Relaxed structures: InAl2B2As5

In InAl2B2As5, a fraction x of the B atoms was replaced by Ga. Every composition used one cell of 10 atoms with 2 of these sites, and the atoms and the lattice relaxed.

InAl2B2As5 (Imm2), relaxed in HSE06 (our DFT code):
{"group": "Imm2", "cell": {"a": 3.766, "b": 19.544, "c": 5.333}, "sites": [["Al", "4d", 0, 0.3861, 0.9981], ["As", "2b", 0, 0.5, 0.8222], ["As", "4d", 0, 0.1203, 0.777], ["As", "4d", 0, 0.288, 0.7058], ["B", "4d", 0, 0.2107, 0.9843], ["In", "2a", 0, 0, 0.9973]]}

InAl2B2As5 (Imm2), relaxed in PBEsol (our DFT code):
{"group": "Imm2", "cell": {"a": 3.754, "b": 19.54, "c": 5.313}, "sites": [["Al", "4d", 0, 0.3857, 0.0029], ["As", "2b", 0, 0.5, 0.1757], ["As", "4d", 0, 0.1207, 0.2216], ["As", "4d", 0, 0.2876, 0.2955], ["B", "4d", 0, 0.2111, 0.0151], ["In", "2a", 0, 0, 0.0042]]}

InAl2B2As5 (Imm2), relaxed in r2SCAN (our DFT code):
{"group": "Imm2", "cell": {"a": 3.782, "b": 19.567, "c": 5.335}, "sites": [["Al", "4d", 0, 0.3865, 0.9989], ["As", "2b", 0, 0.5, 0.8217], ["As", "4d", 0, 0.1201, 0.7757], ["As", "4d", 0, 0.2884, 0.7071], ["B", "4d", 0, 0.2105, 0.9837], ["In", "2a", 0, 0, 0.9976]]}

InAl2B2As5 (Imm2), relaxed in LDA (GPAW):
{"group": "Imm2", "cell": {"a": 3.727, "b": 19.375, "c": 5.277}, "sites": [["Al", "4d", 0, 0.3859, 0.003], ["As", "2b", 0, 0.5, 0.1778], ["As", "4d", 0, 0.1204, 0.2214], ["As", "4d", 0, 0.2875, 0.2951], ["B", "4d", 0, 0.2109, 0.0144], ["In", "2a", 0, 0, 0.0043]]}

InAl2B2As5 (Imm2), relaxed in r2SCAN+SOC (our DFT code):
{"group": "Imm2", "cell": {"a": 3.782, "b": 19.564, "c": 5.335}, "sites": [["Al", "4d", 0, 0.3865, 0.0011], ["As", "2b", 0, 0.5, 0.1785], ["As", "4d", 0, 0.1201, 0.2243], ["As", "4d", 0, 0.2884, 0.2929], ["B", "4d", 0, 0.2105, 0.0163], ["In", "2a", 0, 0, 0.0024]]}

InAl2B2As5 (Imm2), relaxed in TM (VASP):
{"group": "Imm2", "cell": {"a": 3.739, "b": 19.542, "c": 5.291}, "sites": [["Al", "4d", 0, 0.3856, 0.004], ["As", "2b", 0, 0.5, 0.1726], ["As", "4d", 0, 0.1213, 0.2215], ["As", "4d", 0, 0.2877, 0.2957], ["B", "4d", 0, 0.2117, 0.0141], ["In", "2a", 0, 0, 0.0066]]}

InAl2B2As5 (Imm2), relaxed in PBE0 (our DFT code):
{"group": "Imm2", "cell": {"a": 3.764, "b": 19.533, "c": 5.331}, "sites": [["Al", "4d", 0, 0.3861, 0.0019], ["As", "2b", 0, 0.5, 0.178], ["As", "4d", 0, 0.1203, 0.223], ["As", "4d", 0, 0.288, 0.2941], ["B", "4d", 0, 0.2107, 0.0157], ["In", "2a", 0, 0, 0.0026]]}

InAl2GaBAs5 (Cm), relaxed in PBEsol (our DFT code):
{"group": "Cm", "cell": {"a": 20.62, "b": 3.911, "c": 5.561, "beta": 105.59}, "sites": [["Al", "2a", 0.1083, 0.5, 0.6158], ["Al", "2a", 0.3899, 0, 0.3836], ["As", "2a", 0.1072, 0, 0.8706], ["As", "2a", 0.2123, 0.5, 0.4742], ["As", "2a", 0.3001, 0, 0.9866], ["As", "2a", 0.3806, 0.5, 0.6369], ["As", "2a", 0.4999, 0, 0.3011], ["B", "2a", 0.2971, 0.5, 0.7794], ["Ga", "2a", 0.211, 0, 0.2076], ["In", "2a", 0.4937, 0.5, 0.9941]]}

InAl2GaBAs5 (Cm), relaxed in r2SCAN (our DFT code):
{"group": "Cm", "cell": {"a": 20.662, "b": 3.928, "c": 5.574, "beta": 105.59}, "sites": [["Al", "2a", 0.1079, 0.5, 0.6159], ["Al", "2a", 0.3904, 0, 0.3848], ["As", "2a", 0.1072, 0, 0.8686], ["As", "2a", 0.2116, 0.5, 0.4733], ["As", "2a", 0.3002, 0, 0.9902], ["As", "2a", 0.3812, 0.5, 0.6363], ["As", "2a", 0.5, 0, 0.3006], ["B", "2a", 0.2971, 0.5, 0.778], ["Ga", "2a", 0.2104, 0, 0.2073], ["In", "2a", 0.4941, 0.5, 0.9951]]}

InAl2GaBAs5 (Cm), relaxed in LDA (GPAW):
{"group": "Cm", "cell": {"a": 20.462, "b": 3.883, "c": 5.523, "beta": 105.61}, "sites": [["Al", "2a", 0.1081, 0.5, 0.6152], ["Al", "2a", 0.3902, 0, 0.3841], ["As", "2a", 0.1065, 0, 0.8696], ["As", "2a", 0.2124, 0.5, 0.4755], ["As", "2a", 0.3003, 0, 0.9871], ["As", "2a", 0.381, 0.5, 0.6375], ["As", "2a", 0.4999, 0, 0.299], ["B", "2a", 0.2973, 0.5, 0.7806], ["Ga", "2a", 0.2108, 0, 0.2075], ["In", "2a", 0.4936, 0.5, 0.9939]]}

InAl2GaBAs5 (Cm), relaxed in r2SCAN+SOC (our DFT code):
{"group": "Cm", "cell": {"a": 20.66, "b": 3.927, "c": 5.574, "beta": 105.6}, "sites": [["Al", "2a", 0.1079, 0.5, 0.6159], ["Al", "2a", 0.3904, 0, 0.3848], ["As", "2a", 0.1071, 0, 0.8686], ["As", "2a", 0.2117, 0.5, 0.4733], ["As", "2a", 0.3002, 0, 0.9902], ["As", "2a", 0.3812, 0.5, 0.6364], ["As", "2a", 0.4999, 0, 0.3005], ["B", "2a", 0.2971, 0.5, 0.778], ["Ga", "2a", 0.2103, 0, 0.2072], ["In", "2a", 0.4941, 0.5, 0.9952]]}

InAl2GaBAs5 (Cm), relaxed in PBE0 (our DFT code):
{"group": "Cm", "cell": {"a": 20.648, "b": 3.916, "c": 5.58, "beta": 105.62}, "sites": [["Al", "2a", 0.108, 0.5, 0.6154], ["Al", "2a", 0.3903, 0, 0.3843], ["As", "2a", 0.1069, 0, 0.8688], ["As", "2a", 0.2121, 0.5, 0.4746], ["As", "2a", 0.3002, 0, 0.9889], ["As", "2a", 0.381, 0.5, 0.637], ["As", "2a", 0.4999, 0, 0.2999], ["B", "2a", 0.2973, 0.5, 0.7792], ["Ga", "2a", 0.2104, 0, 0.2072], ["In", "2a", 0.4939, 0.5, 0.9947]]}

InAl2Ga2As5 (Imm2), relaxed in HSE06 (our DFT code):
{"group": "Imm2", "cell": {"a": 4.074, "b": 20.407, "c": 5.759}, "sites": [["Al", "4d", 0, 0.397, 0.9992], ["As", "2b", 0, 0.5, 0.2187], ["As", "4d", 0, 0.1063, 0.2587], ["As", "4d", 0, 0.3002, 0.2559], ["Ga", "4d", 0, 0.2027, 0.0017], ["In", "2a", 0, 0, 0.0002]]}

InAl2Ga2As5 (Imm2), relaxed in r2SCAN+SOC (our DFT code):
{"group": "Imm2", "cell": {"a": 4.069, "b": 20.383, "c": 5.746}, "sites": [["Al", "4d", 0, 0.3968, 0.0009], ["As", "2b", 0, 0.5, 0.7824], ["As", "4d", 0, 0.1065, 0.7413], ["As", "4d", 0, 0.3001, 0.7435], ["Ga", "4d", 0, 0.2028, 0.9981], ["In", "2a", 0, 0, 0.9998]]}
